Orthorhombic Mg5TiSn2 from first principles

This crystal was built from Ti3Al (I4/mmm) by replacing 83.3% of the Ti by Mg in an ordered pattern, then replacing Al by Sn.

How was it computed?
Structure relaxed by r2SCAN in our DFT code. Relaxed separately: the hybrid HSE06 (our DFT code) and PBEsol (our DFT code).

Computing times, on virtual CPUs of a shared AMD EPYC server
Method | k-points | One run
r2SCAN (our DFT code) | 8×8×7 | 1.9 min on 2 CPUs
PBEsol (our DFT code) | 8×8×7 | 3.5 min on 1 CPU
r2SCAN (our DFT code, second run) | 8×8×7 | 2.7 min on 1 CPU
HSE06 (our DFT code) | 7×7×6 | 2.9 min on 12 CPUs
PBEsol+DMFT (w2dynamics) | 8×8×6 | not given
One run is the wall time to compute the 8-atom cell from scratch, at fixed geometry with those k-points, plus any analysis of its bands, orbitals and charges, which differs between methods. DMFT's k-points and times are for primitive cells, which can have fewer atoms, and one run covers its bands and all the iterations of its loop.

r2SCAN tends to overstate a metal's moments. HSE06 tends to make a metal's bands too wide and its moments too large, so a GGA is often nearer to measurement. Bulk Mg5TiSn2 was computed with parallel spins. At its relaxed geometry under PBEsol, the lower of two antiparallel starts ends within 15 meV per magnetic atom, so the true order is left open. That test may not hold for r2SCAN, which finds much larger moments.

Where are the atoms?
The crystal is orthorhombic (C222). Its primitive cell in extended XYZ format, in Å:
8
Lattice="-2.1981 2.1981 4.4316 2.1981 -2.1981 4.4316 4.3557 4.3557 0" pbc="T T T"
Sn 4.316 4.316 4.432
Sn 2.218 2.218 0
Mg 4.351 4.351 0
Mg 2.183 2.183 4.432
Mg -0.01 2.188 2.216
Mg 4.366 2.168 2.216
Mg 2.188 -0.01 2.216
Ti 2.168 4.366 2.216

What does the calculation predict?
Formation energy (eV/atom): r2SCAN gives −0.096, HSE06 gives −0.096, PBEsol gives −0.109
Spin moment per atom (μB): r2SCAN gives 0.20, HSE06 gives 0.20, PBEsol gives 0.11
Volume per atom (Å³): r2SCAN gives 21.21, HSE06 gives 21.31, PBEsol gives 20.88
Bulk modulus (GPa): PBEsol gives 55

It has no band gap in r2SCAN. It has none in HSE06 either. OFR2 in the program VASP has no result, as it failed a test of convergence. Dynamical mean-field theory (PBEsol+DMFT in w2dynamics; U = 3.7 eV and J = 0.57 eV on Ti d) describes the paramagnet at 600 K. Such results depend on U and J. The paramagnet is a metal whose quasiparticles are damped, so its mass enhancement is rough. It has a mass enhancement of 1.6 and unscreened d moments of up to 0.9 μB.

What is known of its stability?
At 0 K, r2SCAN finds no imaginary vibration at the zone centre.